Relaxed structures: Y3Pd2Ga3Ge

Films of Y3Pd2Ga3Ge with (10-10) faces were cut to different thicknesses. Each has the bulk's composition, and bare surfaces. Indices refer to the conventional cell of the ordered crystal (P-62m). The in-plane lattice was held at the bulk's, and all atoms relaxed.

Y3Pd2Ga3Ge (P-62m), relaxed in PBEsol (GPAW):
{"group": "P-62m", "cell": {"a": 7.34, "c": 3.762}, "sites": [["Ga", "3g", 0, 0.2705, 0.5], ["Ge", "1a", 0, 0, 0], ["Pd", "2d", "1/3", "2/3", 0.5], ["Y", "3f", 0, 0.6047, 0]]}

The (10-10) surface of Y3Pd2Ga3Ge (P-62m), 6.4 Å film, relaxed in r2SCAN (VASP):
9
Lattice="7.4052 0 0 0 3.7988 0 0 0 18.0296" pbc="T T F"
Y 5.202 0 6.564
Ga 2.713 1.899 7.138
Pd 7.385 1.899 7.083
Y 0.816 0 9.015
Ge 3.709 0 9.015
Ga 5.605 1.899 9.015
Ga 2.713 1.899 10.891
Pd 7.385 1.899 10.947
Y 5.202 0 11.466

The (10-10) surface of Y3Pd2Ga3Ge (P-62m), 6.4 Å film, relaxed in PBEsol (GPAW):
9
Lattice="7.3419 0 0 0 3.7599 0 0 0 18.0296" pbc="T T F"
Y 5.171 0 6.588
Ga 2.686 1.88 7.15
Pd 7.33 1.88 7.082
Y 0.787 0 9.015
Ge 3.659 0 9.015
Ga 5.56 1.88 9.015
Ga 2.686 1.88 10.88
Pd 7.33 1.88 10.948
Y 5.171 0 11.442

The (10-10) surface of Y3Pd2Ga3Ge (P-62m), 12.7 Å film, relaxed in r2SCAN (VASP):
18
Lattice="7.4052 0 0 0 3.7988 0 0 0 24.3829" pbc="T T F"
Y 5.191 0 6.567
Pd 7.378 1.899 7.034
Ga 2.666 1.899 7.074
Y 0.784 0 8.969
Ge 3.698 0 9.016
Ga 5.654 1.899 9.017
Ga 2.745 1.899 10.693
Pd 0.007 1.899 11.092
Y 5.2 0 11.557
Y 1.497 0 12.826
Pd 3.71 1.899 13.291
Ga 6.447 1.899 13.69
Y 4.487 0 15.414
Ge 7.4 0 15.367
Ga 1.951 1.899 15.366
Pd 3.676 1.899 17.349
Ga 6.369 1.899 17.309
Y 1.489 0 17.816

The (10-10) surface of Y3Pd2Ga3Ge (P-62m), 12.7 Å film, relaxed in PBEsol (GPAW):
18
Lattice="7.3419 0 0 0 3.7599 0 0 0 24.3829" pbc="T T F"
Y 5.179 0 6.61
Ga 2.65 1.88 7.115
Pd 7.329 1.88 7.067
Y 0.765 0 9.003
Ge 3.657 0 9.024
Ga 5.61 1.88 9.044
Ga 2.705 1.88 10.714
Pd 7.341 1.88 11.11
Y 5.144 0 11.556
Y 1.473 0 12.827
Pd 3.67 1.88 13.273
Ga 6.376 1.88 13.669
Ga 1.939 1.88 15.339
Y 4.436 0 15.38
Ge 7.328 0 15.359
Pd 3.658 1.88 17.316
Ga 6.321 1.88 17.268
Y 1.508 0 17.773

The (10-10) surface of Y3Pd2Ga3Ge (P-62m), 19.1 Å film, relaxed in r2SCAN (VASP):
27
Lattice="7.4052 0 0 0 3.7988 0 0 0 30.7362" pbc="T T F"
Y 5.179 0 6.533
Ga 2.646 1.899 7.035
Pd 7.364 1.899 7.002
Y 0.769 0 8.939
Ge 3.681 0 8.974
Ga 5.64 1.899 8.983
Ga 2.729 1.899 10.656
Pd 0.003 1.899 11.074
Y 5.183 0 11.509
Y 1.493 0 12.814
Pd 3.722 1.899 13.239
Ga 6.44 1.899 13.638
Ge 0.035 0 15.368
Y 4.512 0 15.368
Ga 2.021 1.899 15.368
Ga 6.44 1.899 17.098
Pd 3.722 1.899 17.497
Y 1.493 0 17.923
Y 5.183 0 19.228
Pd 0.003 1.899 19.662
Ga 2.729 1.899 20.08
Y 0.769 0 21.797
Ge 3.681 0 21.762
Ga 5.64 1.899 21.753
Ga 2.646 1.899 23.701
Pd 7.364 1.899 23.734
Y 5.179 0 24.203

The (10-10) surface of Y3Pd2Ga3Ge (P-62m), 19.1 Å film, relaxed in PBEsol (GPAW):
27
Lattice="7.3419 0 0 0 3.7599 0 0 0 30.7362" pbc="T T F"
Y 5.169 0 6.607
Ga 2.635 1.88 7.113
Pd 7.319 1.88 7.063
Y 0.755 0 9.002
Ge 3.646 0 9.014
Ga 5.603 1.88 9.041
Ga 2.695 1.88 10.706
Pd 7.339 1.88 11.117
Y 5.131 0 11.541
Y 1.475 0 12.836
Pd 3.682 1.88 13.257
Ga 6.374 1.88 13.649
Ge 0.023 0 15.368
Y 4.46 0 15.368
Ga 1.998 1.88 15.368
Ga 6.374 1.88 17.088
Pd 3.682 1.88 17.479
Y 1.475 0 17.9
Y 5.131 0 19.195
Pd 7.339 1.88 19.62
Ga 2.695 1.88 20.03
Y 0.755 0 21.734
Ge 3.646 0 21.722
Ga 5.603 1.88 21.696
Ga 2.635 1.88 23.623
Pd 7.319 1.88 23.673
Y 5.169 0 24.13
